Relaxed structures: SnGeCSi5

One point defect at a time was put into SnGeCSi5: Si vacancy (site 4 of 5); Ge-on-C antisite. The perfect cell has 32 atoms. Its lattice was held, and the atoms relaxed.

A neutral Si vacancy (site 4 of 5) in SnGeCSi5 (P1), 32-atom cell, relaxed in r2SCAN:
31
Lattice="-6.2898 -5.6302 -0.0137 -5.1612 1.8777 -6.4852 1.1287 -7.5061 -6.4694" pbc="T T T"
Si -5.729 -7.452 -11.94
Si -9.713 -9.356 -11.575
C -9.101 -11.124 -10.798
C -9.224 -7.617 -10.541
Si -7.332 -7.544 -10.198
Sn -6.25 -9.588 -9.056
Si -3.659 -5.632 -8.956
Si -3.716 -9.231 -8.845
Si -10.122 -7.565 -8.759
Sn -6.327 -5.631 -8.77
Ge -3.457 -7.476 -7.261
Ge -9.596 -5.637 -7.301
Ge -3.469 -3.886 -7.329
Si -7.443 -9.407 -6.767
Si -1.121 -7.473 -6.774
Si -7.454 -2.03 -6.357
Si -7.182 -5.351 -6.237
Si -6.891 -7.553 -5.451
Si -0.602 -5.624 -5.473
Si -4.902 -4.535 -5.312
Si -4.547 -7.709 -4.963
Si -4.497 0.177 -5.01
Si -8.282 -3.697 -4.665
C -4.064 -5.957 -4.151
C -3.921 -1.212 -3.898
Si -2.196 -5.699 -3.783
Si -2.173 -1.702 -3.703
Sn -7.327 -5.309 -2.593
Si -4.811 -5.661 -2.342
Sn -1.323 -3.746 -2.305
Ge -4.459 -3.663 -0.907

A neutral Si vacancy (site 4 of 5) in SnGeCSi5 (P1), 32-atom cell, relaxed in PBEsol:
31
Lattice="-6.2821 -5.5799 -0.0134 -5.1536 1.8598 -6.4654 1.1271 -7.4386 -6.4508" pbc="T T T"
Si -5.711 -7.39 -11.903
Si -9.688 -9.264 -11.546
C -9.089 -11.009 -10.777
C -9.218 -7.562 -10.52
Si -7.331 -7.484 -10.18
Sn -6.239 -9.517 -9.022
Si -3.652 -5.587 -8.959
Si -3.706 -9.147 -8.823
Si -10.108 -7.499 -8.749
Sn -6.322 -5.594 -8.726
Ge -9.565 -5.587 -7.281
Ge -3.5 -3.858 -7.3
Ge -3.48 -7.396 -7.23
Si -1.134 -7.416 -6.766
Si -7.459 -9.325 -6.749
Si -7.398 -2.058 -6.309
Si -7.17 -5.285 -6.198
Si -0.591 -5.581 -5.454
Si -6.881 -7.493 -5.428
Si -4.925 -4.49 -5.283
Si -4.488 0.204 -5.003
Si -4.546 -7.654 -4.939
Si -8.28 -3.666 -4.641
C -4.07 -5.909 -4.15
C -3.914 -1.173 -3.884
Si -2.208 -5.662 -3.784
Si -2.173 -1.675 -3.687
Sn -7.297 -5.237 -2.581
Si -4.779 -5.605 -2.344
Sn -1.325 -3.716 -2.298
Ge -4.416 -3.626 -0.901

A neutral Ge-on-C antisite in SnGeCSi5 (P1), 32-atom cell, relaxed in r2SCAN:
32
Lattice="-6.2898 -5.6302 -0.0137 -5.1612 1.8777 -6.4852 1.1287 -7.5061 -6.4694" pbc="T T T"
Si -5.792 -7.575 -12.023
Si -9.771 -9.047 -11.64
C -9.222 -7.402 -10.594
Ge -2.931 -5.626 -10.617
Si -7.322 -7.49 -10.311
Sn -6.24 -9.279 -8.956
Sn -6.369 -5.63 -8.955
Si -3.717 -9.343 -8.801
Si -10.083 -7.5 -8.839
Si -3.884 -5.636 -8.451
Ge -9.702 -5.691 -7.326
Ge -3.333 -7.553 -7.179
Ge -3.414 -3.672 -7.24
Si -7.4 -9.34 -6.775
Si -7.446 -1.912 -6.779
Si -0.997 -7.499 -6.687
Si -7.417 -5.653 -6.714
Si -6.763 -3.763 -5.598
Si -6.853 -7.509 -5.511
Si -0.615 -5.555 -5.535
Si -4.622 -0.337 -5.152
Si -4.53 -7.483 -4.987
Si -4.497 -3.776 -5.019
C -4.034 -5.649 -4.074
C -4.052 -1.974 -4.12
Si -2.138 -5.629 -3.81
Si -8.076 -3.737 -3.773
Si -2.158 -1.89 -3.838
Sn -7.413 -5.716 -2.493
Sn -1.172 -3.745 -2.512
Si -4.902 -5.674 -2.304
Ge -4.581 -3.727 -0.894

A neutral Ge-on-C antisite in SnGeCSi5 (P1), 32-atom cell, relaxed in PBEsol:
32
Lattice="-6.2821 -5.5799 -0.0134 -5.1536 1.8598 -6.4654 1.1271 -7.4386 -6.4508" pbc="T T T"
Si -5.779 -7.519 -11.973
Si -9.756 -8.936 -11.603
C -9.215 -7.315 -10.569
Ge -2.951 -5.576 -10.619
Si -7.328 -7.418 -10.291
Sn -6.21 -9.187 -8.923
Sn -6.346 -5.58 -8.914
Si -3.692 -9.254 -8.786
Si -10.066 -7.431 -8.828
Si -3.86 -5.589 -8.434
Ge -9.704 -5.643 -7.296
Ge -3.423 -3.627 -7.213
Ge -3.317 -7.491 -7.143
Si -7.398 -9.248 -6.762
Si -7.454 -1.906 -6.755
Si -0.974 -7.431 -6.658
Si -7.418 -5.606 -6.686
Si -6.735 -3.733 -5.57
Si -6.825 -7.445 -5.48
Si -0.606 -5.493 -5.506
Si -4.618 -0.366 -5.132
Si -4.514 -7.401 -4.957
Si -4.479 -3.762 -4.987
C -4.036 -5.599 -4.074
C -4.053 -1.98 -4.117
Si -2.148 -5.578 -3.809
Si -8.085 -3.698 -3.774
Si -2.172 -1.879 -3.849
Sn -7.401 -5.674 -2.485
Sn -1.162 -3.707 -2.492
Si -4.894 -5.63 -2.313
Ge -4.598 -3.697 -0.891
